CdMnSSe (R3m)

The starting structure is that of MnS (R-3m), with half of the Mn replaced by Cd and half of the S replaced by Se in one ordered arrangement.

How was it computed?
We optimised the atoms and lattice with plane-wave PBEsol, keeping the symmetry. We then ran r2SCAN on the result. For comparison we relaxed it with the machine-learned potential SevenNet-0.

Computing times, on virtual CPUs of a shared Intel Xeon (Granite Rapids) server
Method | k-points | One run
PBEsol | 10×10×10 | 2 min on 6 CPUs
r2SCAN | 10×10×10 | 1.7 min on 6 CPUs
SevenNet-0 | n/a | under 1 s on 1 CPU
One run is the wall time to compute the 8-atom cell from scratch, at fixed geometry with those k-points, plus any analysis of its bands, orbitals and charges, which differs between methods.

The density of states is a broadened average over interpolated bands, and can be 20% or more from the value at the Fermi level itself. The formation energy's elemental references include antiferromagnetic fcc Mn and the S8 molecule. Bulk CdMnSSe was computed with one antiparallel order, which can lower its symmetry. At its relaxed geometry under PBEsol, the parallel order ends about 60 meV per magnetic atom higher, and no other order was tried.

Where are the atoms?
{"space_group": "R3m (No. 160, hexagonal axes)", "abc_angstrom": [3.777, 3.777, 18.718], "angles": [90, 90, 120], "sites": [["S", "3a", 0, 0, 0.2431], ["Mn", "3a", 0, 0, 0.5043], ["Se", "3a", 0, 0, 0.7561], ["Cd", "3a", 0, 0, 0.9965]]}

What is known of its stability?
At 0 K, SevenNet-0 finds no imaginary vibration in a supercell of 32 atoms.

What does the calculation predict?
Property | Method and value
Band gap (eV) | PBEsol gives 0.00, r2SCAN gives 0.41
Formation energy (eV/atom) | PBEsol gives −0.417, SevenNet-0 gives −0.452
Volume per atom (Å³) | PBEsol gives 19.27, SevenNet-0 gives 20.70
Bulk modulus (GPa) | SevenNet-0 gives 72
Density of states within 0.4 eV of E_F (states/eV per atom) | PBEsol gives 0.18

It has no band gap in PBEsol, and the states at the Fermi level are mainly Mn d and Se p.